Computed properties of CrAgNi2 (F222)

CrAgNi2 was built from CrRhNi2 (I-4m2) by replacing Rh by Ag.

Method
We optimised the atoms and lattice with plane-wave PBEsol in GPAW, keeping the symmetry. We then ran r2SCAN (VASP) on the result. For comparison we relaxed it with the machine-learned potential MACE-MPA-0.

Computing times, on virtual CPUs of a shared Intel Xeon server
Method | k-points | One run
PBEsol (GPAW) | 9×9×8 | 7.5 min on 8 CPUs
r2SCAN (VASP) | 9×9×8 | not given
MACE-MPA-0 | n/a | under 1 s on 1 CPU
PBEsol+DMFT (w2dynamics) | 18×18×18 | not given
One run is the wall time to compute the 8-atom cell from scratch, at fixed geometry with those k-points, plus any analysis of its bands, orbitals and charges, which differs between methods. DMFT's k-points and times are for primitive cells, which can have fewer atoms, and one run covers its bands and all the iterations of its loop.

To within 0.02 Å, the relaxed crystal has the higher symmetry I-4m2. In a test of crystals so near a higher symmetry, about one in twenty had stopped over 1 meV per atom short of its minimum. The density of states is a broadened average over interpolated bands, and can be 20% or more from the value at the Fermi level itself. Bulk CrAgNi2 was computed with one antiparallel order, which can lower its symmetry. At its relaxed geometry under PBEsol, the parallel order ends about 75 meV per magnetic atom higher, and no other order was tried.

Structure
The crystal is orthorhombic (F222). Its 8-atom cell in extended XYZ format, in Å:
8
Lattice="0 -2.5701 3.7815 0 2.5701 3.7815 -5.1478 0 0" pbc="T T T"
Cr 0 0 0
Cr -2.574 0 3.781
Ni 0 0 3.781
Ni -1.287 1.285 1.891
Ni -2.574 0 0
Ni -3.861 -1.285 1.891
Ag -1.287 -1.285 1.891
Ag -3.861 1.285 1.891

Stability
At 0 K, MACE-MPA-0 finds no imaginary vibration in a supercell of 64 atoms. In PBEsol it is unstable against its elements.

Properties
Property | PBEsol | MACE-MPA-0 | r2SCAN
Formation energy (eV/atom) | 0.278 | 0.300 | n/a
Volume per atom (Å³) | 12.51 | 13.45 | n/a
Bulk modulus (GPa) | n/a | 127 | n/a
Density of states within 0.4 eV of E_F (states/eV per atom) | 1.02 | n/a | 0.91

It has no band gap in PBEsol, and the states at the Fermi level are mainly Ni d and Cr d. Dynamical mean-field theory (PBEsol+DMFT in w2dynamics; U = 4.5 eV and J = 0.7 eV on Cr d; U = 8.5 eV and J = 0.93 eV on Ni d) describes the paramagnet at 600 K. Such results depend on U and J. The paramagnet is a bad metal, in which d electrons of Cr scatter too strongly to form quasiparticles, so it has no mass enhancement. It has unscreened d moments of up to 3.8 μB.